Relaxed structures: MgIr2In

In MgIr2In, one Mg atom in 8 was replaced by Ca or Cd. All runs used one cell of 32 atoms, in which the atoms and the lattice relaxed.

MgIr2In (Fm-3m), relaxed in r2SCAN:
{"group": "Fm-3m", "cell": {"a": 6.315}, "sites": [["In", "4b", 0, 0, 0.5], ["Ir", "8c", 0.25, 0.25, 0.25], ["Mg", "4a", 0, 0, 0]]}

MgIr2In (Fm-3m), relaxed in PBEsol:
{"group": "Fm-3m", "cell": {"a": 6.294}, "sites": [["In", "4b", 0, 0, 0.5], ["Ir", "8c", 0.25, 0.25, 0.25], ["Mg", "4a", 0, 0, 0]]}

MgIr2In (Fm-3m), relaxed in r2SCAN+SOC:
{"group": "Fm-3m", "cell": {"a": 6.316}, "sites": [["In", "4b", 0, 0, 0.5], ["Ir", "8c", 0.25, 0.25, 0.25], ["Mg", "4a", 0, 0, 0]]}

MgIr2In (Fm-3m), relaxed in HSEsol:
{"group": "Fm-3m", "cell": {"a": 6.253}, "sites": [["In", "4b", 0, 0, 0.5], ["Ir", "8c", 0.25, 0.25, 0.25], ["Mg", "4a", 0, 0, 0]]}

MgIr2In (Fm-3m), relaxed in HSE06:
{"group": "Fm-3m", "cell": {"a": 6.3}, "sites": [["In", "4b", 0, 0, 0.5], ["Ir", "8c", 0.25, 0.25, 0.25], ["Mg", "4a", 0, 0, 0]]}

Ca substituting for Mg in MgIr2In (Fm-3m), 1 in 8, relaxed in r2SCAN:
{"group": "Fm-3m", "cell": {"a": 12.695}, "sites": [["Ca", "4a", 0, 0, 0], ["In", "8c", 0.25, 0.25, 0.25], ["In", "24e", 0, 0, 0.2494], ["Ir", "32f", 0.1248, 0.1248, 0.3752], ["Ir", "32f", 0.1284, 0.1284, 0.1284], ["Mg", "4b", 0, 0, 0.5], ["Mg", "24d", 0, 0.25, 0.25]]}

Ca substituting for Mg in MgIr2In (Fm-3m), 1 in 8, relaxed in PBEsol:
{"group": "Fm-3m", "cell": {"a": 12.647}, "sites": [["Ca", "4a", 0, 0, 0], ["In", "8c", 0.25, 0.25, 0.25], ["In", "24e", 0, 0, 0.2493], ["Ir", "32f", 0.1248, 0.1248, 0.3752], ["Ir", "32f", 0.1283, 0.1283, 0.1283], ["Mg", "4b", 0, 0, 0.5], ["Mg", "24d", 0, 0.25, 0.25]]}

Ca substituting for Mg in MgIr2In (Fm-3m), 1 in 8, relaxed in HSEsol:
{"group": "Fm-3m", "cell": {"a": 12.567}, "sites": [["Ca", "4a", 0, 0, 0], ["In", "8c", 0.25, 0.25, 0.25], ["In", "24e", 0, 0, 0.2495], ["Ir", "32f", 0.1249, 0.1249, 0.3751], ["Ir", "32f", 0.1282, 0.1282, 0.1282], ["Mg", "4b", 0, 0, 0.5], ["Mg", "24d", 0, 0.25, 0.25]]}

Ca substituting for Mg in MgIr2In (Fm-3m), 1 in 8, relaxed in HSE06:
{"group": "Fm-3m", "cell": {"a": 12.666}, "sites": [["Ca", "4a", 0, 0, 0], ["In", "8c", 0.25, 0.25, 0.25], ["In", "24e", 0, 0, 0.2496], ["Ir", "32f", 0.1249, 0.1249, 0.3751], ["Ir", "32f", 0.1283, 0.1283, 0.1283], ["Mg", "4b", 0, 0, 0.5], ["Mg", "24d", 0, 0.25, 0.25]]}

Cd substituting for Mg in MgIr2In (Fm-3m), 1 in 8, relaxed in r2SCAN:
{"group": "Fm-3m", "cell": {"a": 12.658}, "sites": [["Cd", "4a", 0, 0, 0], ["In", "8c", 0.25, 0.25, 0.25], ["In", "24e", 0, 0, 0.2509], ["Ir", "32f", 0.1251, 0.1251, 0.3749], ["Ir", "32f", 0.126, 0.126, 0.126], ["Mg", "4b", 0, 0, 0.5], ["Mg", "24d", 0, 0.25, 0.25]]}

Cd substituting for Mg in MgIr2In (Fm-3m), 1 in 8, relaxed in PBEsol:
{"group": "Fm-3m", "cell": {"a": 12.613}, "sites": [["Cd", "4a", 0, 0, 0], ["In", "8c", 0.25, 0.25, 0.25], ["In", "24e", 0, 0, 0.251], ["Ir", "32f", 0.1251, 0.1251, 0.3749], ["Ir", "32f", 0.1258, 0.1258, 0.1258], ["Mg", "4b", 0, 0, 0.5], ["Mg", "24d", 0, 0.25, 0.25]]}

Cd substituting for Mg in MgIr2In (Fm-3m), 1 in 8, relaxed in r2SCAN+SOC:
{"group": "Fm-3m", "cell": {"a": 12.66}, "sites": [["Cd", "4a", 0, 0, 0], ["In", "8c", 0.25, 0.25, 0.25], ["In", "24e", 0, 0, 0.251], ["Ir", "32f", 0.1251, 0.1251, 0.3749], ["Ir", "32f", 0.126, 0.126, 0.126], ["Mg", "4b", 0, 0, 0.5], ["Mg", "24d", 0, 0.25, 0.25]]}

Cd substituting for Mg in MgIr2In (Fm-3m), 1 in 8, relaxed in HSEsol:
{"group": "Fm-3m", "cell": {"a": 12.532}, "sites": [["Cd", "4a", 0, 0, 0], ["In", "8c", 0.25, 0.25, 0.25], ["In", "24e", 0, 0, 0.2509], ["Ir", "32f", 0.1251, 0.1251, 0.3749], ["Ir", "32f", 0.126, 0.126, 0.126], ["Mg", "4b", 0, 0, 0.5], ["Mg", "24d", 0, 0.25, 0.25]]}

Cd substituting for Mg in MgIr2In (Fm-3m), 1 in 8, relaxed in HSE06:
{"group": "Fm-3m", "cell": {"a": 12.629}, "sites": [["Cd", "4a", 0, 0, 0], ["In", "8c", 0.25, 0.25, 0.25], ["In", "24e", 0, 0, 0.2508], ["Ir", "32f", 0.1251, 0.1251, 0.3749], ["Ir", "32f", 0.1261, 0.1261, 0.1261], ["Mg", "4b", 0, 0, 0.5], ["Mg", "24d", 0, 0.25, 0.25]]}
